Crystal record: Ba2Ni3PtP8 (P-4m2)

Ba2Ni3PtP8 was modelled from BaNi2P4 (I4/mmm) by replacing 25% of the Ni by Cu in an ordered pattern, then replacing Cu by Pt.

How was it computed?
The geometry is from r2SCAN (VASP, 520 eV cutoff) under symmetry constraints. Single-point runs followed with the hybrid HSE06 (VASP). Values from the machine-learned potential SevenNet-l3i5 follow a separate relaxation.

Computing times, on virtual CPUs of a shared Intel Xeon server
Method | k-points | One run
r2SCAN (VASP) | 6×5×5 | not given
r2SCAN (GPAW) | 6×5×5 | 3.9 min on 8 CPUs
HLE17 (VASP) | 6×5×5 | not given
HSE06 (VASP) | 6×6×6 | not given
SevenNet-l3i5 | n/a | under 1 s on 1 CPU
PBEsol+DMFT (w2dynamics) | 6×6×6 | not given
One run is the wall time to compute the 14-atom cell from scratch, at fixed geometry with those k-points, plus any analysis of its bands, orbitals and charges, which differs between methods. HSE06 (VASP) takes its exact exchange from every second k-point along each axis. DMFT's k-points and times are for primitive cells, which can have fewer atoms, and one run covers its bands and all the iterations of its loop.

The properties listed below are for a state with no moment on Ni. The formation energy's elemental references include orthorhombic P. HSE06 tends to make a metal's bands too wide and its moments too large, so a GGA is often nearer to measurement. The density of states is a broadened average over interpolated bands, and can be 20% or more from the value at the Fermi level itself.

Where are the atoms?
The crystal is tetragonal (P-4m2). Its primitive cell in POSCAR format:
Ba2Ni3PtP8
1.0
0 5.8406 0
4.6511 0 -4.6511
-4.6511 0 -4.6511
P Pt Ni Ba
8 1 3 2
Direct
0.983 0.7348 0.5
0.5039 0.2452 0
0.5039 0.7548 0
0.983 0.2652 0.5
0.9961 0.5 0.7452
0.517 0 0.2348
0.517 0 0.7652
0.9961 0.5 0.2548
0.25 0 0.5
0.75 0.5 0
0.25 0.5 0
0.75 0 0.5
0.0091 0 0
0.4909 0.5 0.5

What does the calculation predict?
Property | r2SCAN | HSE06 | SevenNet-l3i5
Formation energy (eV/atom) | −0.770 | n/a | −0.714
Volume per atom (Å³) | 18.05 | n/a | 18.31
Density of states within 0.4 eV of E_F (states/eV per atom) | 0.36 | 0.26 | n/a

It has no band gap in r2SCAN, and the states at the Fermi level are mainly Ni d and P p. It has none in HSE06 either. Dynamical mean-field theory (PBEsol+DMFT in w2dynamics; U = 8.5 eV and J = 0.93 eV on Ni d; a static U of 2 eV on P p) describes the paramagnet at 600 K. Such results depend on U and J, and some true Mott insulators stay metals. The paramagnet is a Fermi liquid. It has a mass enhancement of 1.1 and no large unscreened d moment.

What is known of its stability?
At 0 K, SevenNet-l3i5 finds almost no stiffness against one strain.